Relaxed structures: Ba4CaSn3O12

One point defect at a time was put into Ba4CaSn3O12: O vacancy (next to 2 Sn); O vacancy (next to 1 Ca and 1 Sn); C interstitial. The perfect cell has 40 atoms. Its lattice was held, and the atoms relaxed.

Ba4CaSn3O12 (Im-3m), relaxed in r2SCAN:
{"group": "Im-3m", "cell": {"a": 8.435}, "sites": [["Ba", "8c", 0.25, 0.25, 0.25], ["Ca", "2a", 0, 0, 0], ["O", "12d", 0, 0.25, 0.5], ["O", "12e", 0, 0, 0.2654], ["Sn", "6b", 0, 0, 0.5]]}

A neutral O vacancy (next to 2 Sn) in Ba4CaSn3O12 (Im-3m), 40-atom cell, relaxed in PBEsol:
{"group": "P-4m2", "cell": {"a": 8.402, "c": 8.402}, "sites": [["Ba", "4h", 0.2435, 0.2435, 0], ["Ba", "4i", 0.2411, 0.2411, 0.5], ["Ca", "2g", 0, 0.5, 0.2436], ["O", "1a", 0, 0, 0], ["O", "1c", 0.5, 0.5, 0.5], ["O", "1d", 0, 0, 0.5], ["O", "2g", 0, 0.5, 0.5092], ["O", "2g", 0, 0.5, 0.9813], ["O", "4j", 0, 0.2367, 0.2566], ["O", "4j", 0, 0.2497, 0.7447], ["O", "4k", 0.2537, 0.5, 0.7522], ["O", "4k", 0.274, 0.5, 0.2016], ["Sn", "2e", 0, 0, 0.2501], ["Sn", "2f", 0.5, 0.5, 0.2628], ["Sn", "2g", 0, 0.5, 0.7463]]}

A neutral O vacancy (next to 2 Sn) in Ba4CaSn3O12 (Im-3m), 40-atom cell, relaxed in r2SCAN:
{"group": "P-4m2", "cell": {"a": 8.435, "c": 8.435}, "sites": [["Ba", "4h", 0.2435, 0.2435, 0], ["Ba", "4i", 0.2422, 0.2422, 0.5], ["Ca", "2g", 0, 0.5, 0.2438], ["O", "1a", 0, 0, 0], ["O", "1c", 0.5, 0.5, 0.5], ["O", "1d", 0, 0, 0.5], ["O", "2g", 0, 0.5, 0.511], ["O", "2g", 0, 0.5, 0.9803], ["O", "4j", 0, 0.2353, 0.2552], ["O", "4j", 0, 0.2498, 0.7456], ["O", "4k", 0.2538, 0.5, 0.7512], ["O", "4k", 0.2749, 0.5, 0.2064], ["Sn", "2e", 0, 0, 0.2503], ["Sn", "2f", 0.5, 0.5, 0.2643], ["Sn", "2g", 0, 0.5, 0.7467]]}

A neutral O vacancy (next to 1 Ca and 1 Sn) in Ba4CaSn3O12 (Im-3m), 40-atom cell, relaxed in PBEsol:
{"group": "P4mm", "cell": {"a": 8.402, "c": 8.402}, "sites": [["Ba", "4d", 0.2551, 0.2551, 0.7541], ["Ba", "4d", 0.2599, 0.2599, 0.2512], ["Ca", "1a", 0, 0, 0.9959], ["Ca", "1b", 0.5, 0.5, 0.5031], ["O", "1a", 0, 0, 0.7448], ["O", "1b", 0.5, 0.5, 0.2369], ["O", "1b", 0.5, 0.5, 0.7639], ["O", "2c", 0, 0.5, 0.2517], ["O", "2c", 0, 0.5, 0.7498], ["O", "4e", 0, 0.24, 0.4706], ["O", "4e", 0, 0.2619, 0.0155], ["O", "4f", 0.2349, 0.5, 0.5052], ["O", "4f", 0.2499, 0.5, 0.9967], ["Sn", "1a", 0, 0, 0.5142], ["Sn", "1b", 0.5, 0.5, 0.9995], ["Sn", "2c", 0, 0.5, 0.0028], ["Sn", "2c", 0, 0.5, 0.4978]]}

A neutral O vacancy (next to 1 Ca and 1 Sn) in Ba4CaSn3O12 (Im-3m), 40-atom cell, relaxed in r2SCAN:
{"group": "P4mm", "cell": {"a": 8.435, "c": 8.435}, "sites": [["Ba", "4d", 0.2539, 0.2539, 0.7533], ["Ba", "4d", 0.2598, 0.2598, 0.2513], ["Ca", "1a", 0, 0, 0.9955], ["Ca", "1b", 0.5, 0.5, 0.5032], ["O", "1a", 0, 0, 0.7439], ["O", "1b", 0.5, 0.5, 0.2353], ["O", "1b", 0.5, 0.5, 0.7651], ["O", "2c", 0, 0.5, 0.2516], ["O", "2c", 0, 0.5, 0.7494], ["O", "4e", 0, 0.2396, 0.4743], ["O", "4e", 0, 0.2632, 0.0138], ["O", "4f", 0.2334, 0.5, 0.5039], ["O", "4f", 0.2498, 0.5, 0.9976], ["Sn", "1a", 0, 0, 0.5148], ["Sn", "1b", 0.5, 0.5, 0.9992], ["Sn", "2c", 0, 0.5, 0.0028], ["Sn", "2c", 0, 0.5, 0.4973]]}

A neutral C interstitial in Ba4CaSn3O12 (Im-3m), 40-atom cell, relaxed in PBEsol:
41
Lattice="8.4018 0 0 0 0 -8.4018 0 8.4018 0" pbc="T T T"
O 8.397 2.225 -8.389
Sn 8.377 4.215 -8.372
O 8.397 6.205 -8.389
O 2.106 4.215 -8.282
O 6.148 0.014 -7.672
C 2.12 0.014 -7.197
O 3.269 0.014 -6.593
O 1.031 0.014 -6.536
O 4.262 4.215 -6.406
Ba 6.289 2.245 -6.24
Ba 2.114 2.515 -6.152
O 8.341 4.215 -6.246
Ba 2.114 5.915 -6.152
Ba 6.289 6.185 -6.24
O 6.362 0.014 -4.631
O 4.19 1.943 -4.386
O 4.19 6.487 -4.386
O 0.041 2.049 -4.328
O 0.041 6.382 -4.328
O 1.987 4.215 -4.153
Sn 8.388 4.215 -4.163
Sn 4.19 0.014 -4.068
Ca 4.237 4.215 -4.148
Sn 8.397 0.014 -4.048
O 6.421 4.215 -4.048
O 2.078 0.014 -3.683
O 7.933 0.014 -2.154
O 4.654 0.014 -2.097
Ba 6.343 2.253 -2.113
O 0.087 4.215 -2.096
Ba 6.343 6.177 -2.113
Ba 2.063 2.259 -2.038
O 4.085 4.215 -1.974
Ba 2.063 6.172 -2.038
O 2.134 0.014 -0.089
Sn 4.405 0.014 -0.12
Ca 8.152 0.014 -0.06
O 6.277 4.215 -0.096
O 4.141 2.035 -0.034
Sn 4.208 4.215 0
O 4.141 6.396 -0.034

A neutral C interstitial in Ba4CaSn3O12 (Im-3m), 40-atom cell, relaxed in r2SCAN:
41
Lattice="8.4351 0 0 0 0 -8.4351 0 8.4351 0" pbc="T T T"
O 8.433 2.245 -8.409
Sn 8.411 4.232 -8.404
O 8.433 6.219 -8.409
O 2.116 4.232 -8.338
O 6.164 0.014 -7.741
C 2.133 0.014 -7.236
O 1.049 0.014 -6.577
O 3.28 0.014 -6.637
O 4.269 4.232 -6.442
Ba 6.315 2.255 -6.271
O 8.388 4.232 -6.266
Ba 6.315 6.209 -6.271
Ba 2.123 2.522 -6.17
Ba 2.123 5.942 -6.17
O 6.391 0.014 -4.611
O 4.211 1.939 -4.384
O 4.211 6.525 -4.384
O 0.036 2.054 -4.328
O 0.036 6.41 -4.328
O 1.98 4.232 -4.153
Ca 4.254 4.232 -4.163
Sn 8.419 4.232 -4.177
Sn 4.201 0.014 -4.08
Sn 8.432 0.014 -4.067
O 6.455 4.232 -4.086
O 2.084 0.014 -3.769
O 8.017 0.014 -2.168
O 4.602 0.014 -2.099
Ba 2.068 2.256 -2.051
Ba 6.362 2.258 -2.121
O 0.057 4.232 -2.103
Ba 2.068 6.208 -2.051
Ba 6.362 6.206 -2.121
O 4.132 4.232 -1.971
O 2.15 0.014 -0.091
Sn 4.411 0.014 -0.121
Ca 8.189 0.014 -0.061
O 6.303 4.232 -0.066
O 4.167 2.039 -0.028
Sn 4.224 4.232 0
O 4.167 6.425 -0.028
